Relaxed structures: Gd2O3

In Gd2O3, one Gd atom in 16 (site 1 of 2) was replaced by K or Lu. All runs used one cell of 40 atoms, in which the atoms and the lattice relaxed.

K substituting for Gd (site 1 of 2) in Gd2O3 (Ia-3), 1 in 16, spin-polarized, relaxed in PBEsol:
{"group": "R-3", "cell": {"a": 15.178, "c": 9.344}, "sites": [["Gd", "9d", 0, 0.5, 0.5], ["Gd", "18f", 0.0064, 0.768, 0.5236], ["Gd", "18f", 0.074, 0.1787, 0.1458], ["K", "3b", 0, 0, 0.5], ["O", "18f", 0.0029, 0.7291, 0.767], ["O", "18f", 0.0062, 0.4839, 0.259], ["O", "18f", 0.0669, 0.1627, 0.8909], ["O", "18f", 0.0806, 0.9014, 0.3795]]}

K substituting for Gd (site 1 of 2) in Gd2O3 (Ia-3), 1 in 16, spin-polarized, relaxed in r2SCAN:
{"group": "R-3", "cell": {"a": 15.309, "c": 9.418}, "sites": [["Gd", "9d", 0, 0.5, 0.5], ["Gd", "18f", 0.0063, 0.7676, 0.5236], ["Gd", "18f", 0.0739, 0.1785, 0.1458], ["K", "3b", 0, 0, 0.5], ["O", "18f", 0.0029, 0.7289, 0.7669], ["O", "18f", 0.006, 0.4835, 0.2589], ["O", "18f", 0.0666, 0.1626, 0.8904], ["O", "18f", 0.0803, 0.9007, 0.3793]]}

Lu substituting for Gd (site 1 of 2) in Gd2O3 (Ia-3), 1 in 16, spin-polarized, relaxed in PBEsol:
{"group": "R-3", "cell": {"a": 15.114, "c": 9.278}, "sites": [["Gd", "9d", 0, 0.5, 0.5], ["Gd", "18f", 0.0112, 0.7728, 0.5205], ["Gd", "18f", 0.0726, 0.1767, 0.1466], ["Lu", "3b", 0, 0, 0.5], ["O", "18f", 0.0002, 0.2704, 0.2419], ["O", "18f", 0.0065, 0.4825, 0.2531], ["O", "18f", 0.0671, 0.1637, 0.8929], ["O", "18f", 0.0707, 0.9193, 0.3869]]}

Lu substituting for Gd (site 1 of 2) in Gd2O3 (Ia-3), 1 in 16, spin-polarized, relaxed in r2SCAN:
{"group": "R-3", "cell": {"a": 15.225, "c": 9.345}, "sites": [["Gd", "9d", 0, 0.5, 0.5], ["Gd", "18f", 0.0112, 0.7729, 0.5204], ["Gd", "18f", 0.0726, 0.1766, 0.1467], ["Lu", "3b", 0, 0, 0.5], ["O", "18f", 0.0003, 0.2707, 0.242], ["O", "18f", 0.0066, 0.4822, 0.2531], ["O", "18f", 0.0669, 0.1637, 0.8926], ["O", "18f", 0.0704, 0.9195, 0.3867]]}
